Relaxed structures: NaOH

One point defect at a time was put into NaOH: H vacancy; O vacancy; Na vacancy. The perfect cell has 24 atoms. Its lattice was held, and the atoms relaxed.

A neutral H vacancy in NaOH (P21/m), 24-atom cell, spin-polarized, relaxed in PBEsol:
23
Lattice="-1.7525 -3.3714 -5.4359 1.7525 -3.3714 5.4359 -5.0565 0 5.4354" pbc="T T T"
H -2.576 -4.207 -2.281
O -2.553 -4.211 -1.307
Na -0.869 -2.529 -0.994
Na -2.589 -4.251 1.001
O -0.721 -5.9 1.301
O -0.973 -2.529 1.343
O -4.293 -2.529 1.514
H -0.717 -5.9 2.277
H -0.901 -2.529 2.316
H -0.823 -4.222 3.155
H -4.238 -3.786 3.192
H -4.238 -1.271 3.192
O -4.207 -4.214 4.079
O -0.8 -4.217 4.129
O -4.207 -0.844 4.079
Na -2.559 -5.9 4.384
Na -2.502 -2.529 4.403
Na 0.957 -2.529 4.386
Na -4.166 -4.158 6.416
Na -0.837 -4.178 6.437
Na -4.166 -0.899 6.416
O -2.49 -2.529 6.688
H -2.481 -2.529 7.665
